Relaxed structures: Mo3Si

In Mo3Si, one Mo atom in 24 was replaced by Sr or Rh. All runs used one cell of 32 atoms, in which the atoms and the lattice relaxed.

Mo3Si (Pm-3n), relaxed in SOGGA (VASP):
{"group": "Pm-3n", "cell": {"a": 4.852}, "sites": [["Mo", "6d", 0, 0.25, 0.5], ["Si", "2a", 0, 0, 0]]}

Sr substituting for Mo in Mo3Si (Pm-3n), 1 in 24, relaxed in r2SCAN (our DFT code):
{"group": "I-4m2", "cell": {"a": 9.855, "c": 9.83}, "sites": [["Mo", "2a", 0, 0, 0], ["Mo", "2b", 0, 0, 0.5], ["Mo", "2c", 0, 0.5, 0.25], ["Mo", "4e", 0, 0, 0.2518], ["Mo", "4f", 0, 0.5, 0.005], ["Mo", "16j", 0.1256, 0.2502, 0.1258], ["Mo", "16j", 0.1257, 0.2442, 0.6221], ["Si", "8i", 0, 0.2416, 0.8788], ["Si", "8i", 0, 0.2507, 0.3741], ["Sr", "2d", 0, 0.5, 0.75]]}

Sr substituting for Mo in Mo3Si (Pm-3n), 1 in 24, relaxed in PBEsol (our DFT code):
{"group": "I-4m2", "cell": {"a": 9.803, "c": 9.775}, "sites": [["Mo", "2a", 0, 0, 0], ["Mo", "2b", 0, 0, 0.5], ["Mo", "2c", 0, 0.5, 0.25], ["Mo", "4e", 0, 0, 0.2517], ["Mo", "4f", 0, 0.5, 0.004], ["Mo", "16j", 0.1255, 0.2445, 0.6222], ["Mo", "16j", 0.1255, 0.2501, 0.1259], ["Si", "8i", 0, 0.2424, 0.8786], ["Si", "8i", 0, 0.2509, 0.3743], ["Sr", "2d", 0, 0.5, 0.75]]}

Sr substituting for Mo in Mo3Si (Pm-3n), 1 in 24, relaxed in SOGGA (VASP):
{"group": "I-4m2", "cell": {"a": 9.782, "c": 9.757}, "sites": [["Mo", "2a", 0, 0, 0], ["Mo", "2b", 0, 0, 0.5], ["Mo", "2c", 0, 0.5, 0.25], ["Mo", "4e", 0, 0, 0.2515], ["Mo", "4f", 0, 0.5, 0.0041], ["Mo", "16j", 0.1255, 0.2502, 0.1258], ["Mo", "16j", 0.1255, 0.2446, 0.6222], ["Si", "8i", 0, 0.2426, 0.8784], ["Si", "8i", 0, 0.2508, 0.3743], ["Sr", "2d", 0, 0.5, 0.75]]}

Sr substituting for Mo in Mo3Si (Pm-3n), 1 in 24, relaxed in r2SCAN+D3(BJ)-ATM+SOC (our DFT code):
{"group": "I-4m2", "cell": {"a": 9.829, "c": 9.802}, "sites": [["Mo", "2a", 0, 0, 0], ["Mo", "2b", 0, 0, 0.5], ["Mo", "2c", 0, 0.5, 0.25], ["Mo", "4e", 0, 0, 0.2517], ["Mo", "4f", 0, 0.5, 0.0045], ["Mo", "16j", 0.1256, 0.2502, 0.1258], ["Mo", "16j", 0.1256, 0.2444, 0.6221], ["Si", "8i", 0, 0.2418, 0.8787], ["Si", "8i", 0, 0.2507, 0.3741], ["Sr", "2d", 0, 0.5, 0.75]]}

Sr substituting for Mo in Mo3Si (Pm-3n), 1 in 24, relaxed in HSE06 (our DFT code):
{"group": "I-4m2", "cell": {"a": 9.807, "c": 9.778}, "sites": [["Mo", "2a", 0, 0, 0], ["Mo", "2b", 0, 0, 0.5], ["Mo", "2c", 0, 0.5, 0.25], ["Mo", "4e", 0, 0, 0.2517], ["Mo", "4f", 0, 0.5, 0.0048], ["Mo", "16j", 0.1258, 0.2502, 0.1257], ["Mo", "16j", 0.1259, 0.2442, 0.6222], ["Si", "8i", 0, 0.2422, 0.8784], ["Si", "8i", 0, 0.2507, 0.3742], ["Sr", "2d", 0, 0.5, 0.75]]}

Sr substituting for Mo in Mo3Si (Pm-3n), 1 in 24, relaxed in HSEsol (our DFT code):
{"group": "I-4m2", "cell": {"a": 9.752, "c": 9.718}, "sites": [["Mo", "2a", 0, 0, 0], ["Mo", "2b", 0, 0, 0.5], ["Mo", "2c", 0, 0.5, 0.25], ["Mo", "4e", 0, 0, 0.2516], ["Mo", "4f", 0, 0.5, 0.0042], ["Mo", "16j", 0.1257, 0.2502, 0.1257], ["Mo", "16j", 0.1258, 0.2445, 0.6223], ["Si", "8i", 0, 0.2425, 0.8783], ["Si", "8i", 0, 0.2509, 0.3743], ["Sr", "2d", 0, 0.5, 0.75]]}

Rh substituting for Mo in Mo3Si (Pm-3n), 1 in 24, relaxed in r2SCAN (our DFT code):
{"group": "I-4m2", "cell": {"a": 9.755, "c": 9.785}, "sites": [["Mo", "2a", 0, 0, 0], ["Mo", "2b", 0, 0, 0.5], ["Mo", "2c", 0, 0.5, 0.25], ["Mo", "4e", 0, 0, 0.2497], ["Mo", "4f", 0, 0.5, 0.0042], ["Mo", "16j", 0.1246, 0.25, 0.1244], ["Mo", "16j", 0.1253, 0.2497, 0.6241], ["Rh", "2d", 0, 0.5, 0.75], ["Si", "8i", 0, 0.2492, 0.3741], ["Si", "8i", 0, 0.2514, 0.8731]]}

Rh substituting for Mo in Mo3Si (Pm-3n), 1 in 24, relaxed in PBEsol (our DFT code):
{"group": "I-4m2", "cell": {"a": 9.708, "c": 9.739}, "sites": [["Mo", "2a", 0, 0, 0], ["Mo", "2b", 0, 0, 0.5], ["Mo", "2c", 0, 0.5, 0.25], ["Mo", "4e", 0, 0, 0.2497], ["Mo", "4f", 0, 0.5, 0.0042], ["Mo", "16j", 0.1246, 0.25, 0.1244], ["Mo", "16j", 0.1252, 0.2497, 0.6241], ["Rh", "2d", 0, 0.5, 0.75], ["Si", "8i", 0, 0.2492, 0.3741], ["Si", "8i", 0, 0.2516, 0.8733]]}

Rh substituting for Mo in Mo3Si (Pm-3n), 1 in 24, relaxed in SOGGA (VASP):
{"group": "I-4m2", "cell": {"a": 9.689, "c": 9.718}, "sites": [["Mo", "2a", 0, 0, 0], ["Mo", "2b", 0, 0, 0.5], ["Mo", "2c", 0, 0.5, 0.25], ["Mo", "4e", 0, 0, 0.2497], ["Mo", "4f", 0, 0.5, 0.0039], ["Mo", "16j", 0.1246, 0.25, 0.1244], ["Mo", "16j", 0.1252, 0.2497, 0.6241], ["Rh", "2d", 0, 0.5, 0.75], ["Si", "8i", 0, 0.2493, 0.3742], ["Si", "8i", 0, 0.2516, 0.8734]]}

Rh substituting for Mo in Mo3Si (Pm-3n), 1 in 24, relaxed in r2SCAN+D3(BJ)-ATM+SOC (our DFT code):
{"group": "I-4m2", "cell": {"a": 9.73, "c": 9.76}, "sites": [["Mo", "2a", 0, 0, 0], ["Mo", "2b", 0, 0, 0.5], ["Mo", "2c", 0, 0.5, 0.25], ["Mo", "4e", 0, 0, 0.2497], ["Mo", "4f", 0, 0.5, 0.0042], ["Mo", "16j", 0.1246, 0.25, 0.1244], ["Mo", "16j", 0.1253, 0.2497, 0.6241], ["Rh", "2d", 0, 0.5, 0.75], ["Si", "8i", 0, 0.2492, 0.3742], ["Si", "8i", 0, 0.2515, 0.8732]]}

Rh substituting for Mo in Mo3Si (Pm-3n), 1 in 24, relaxed in HSE06 (our DFT code):
{"group": "I-4m2", "cell": {"a": 9.708, "c": 9.74}, "sites": [["Mo", "2a", 0, 0, 0], ["Mo", "2b", 0, 0, 0.5], ["Mo", "2c", 0, 0.5, 0.25], ["Mo", "4e", 0, 0, 0.2498], ["Mo", "4f", 0, 0.5, 0.0042], ["Mo", "16j", 0.1247, 0.2501, 0.1243], ["Mo", "16j", 0.1256, 0.2497, 0.624], ["Rh", "2d", 0, 0.5, 0.75], ["Si", "8i", 0, 0.2493, 0.3742], ["Si", "8i", 0, 0.2512, 0.8726]]}

Rh substituting for Mo in Mo3Si (Pm-3n), 1 in 24, relaxed in HSEsol (our DFT code):
{"group": "I-4m2", "cell": {"a": 9.654, "c": 9.688}, "sites": [["Mo", "2a", 0, 0, 0], ["Mo", "2b", 0, 0, 0.5], ["Mo", "2c", 0, 0.5, 0.25], ["Mo", "4e", 0, 0, 0.2498], ["Mo", "4f", 0, 0.5, 0.0042], ["Mo", "16j", 0.1247, 0.25, 0.1243], ["Mo", "16j", 0.1256, 0.2497, 0.624], ["Rh", "2d", 0, 0.5, 0.75], ["Si", "8i", 0, 0.2492, 0.3742], ["Si", "8i", 0, 0.2515, 0.8726]]}
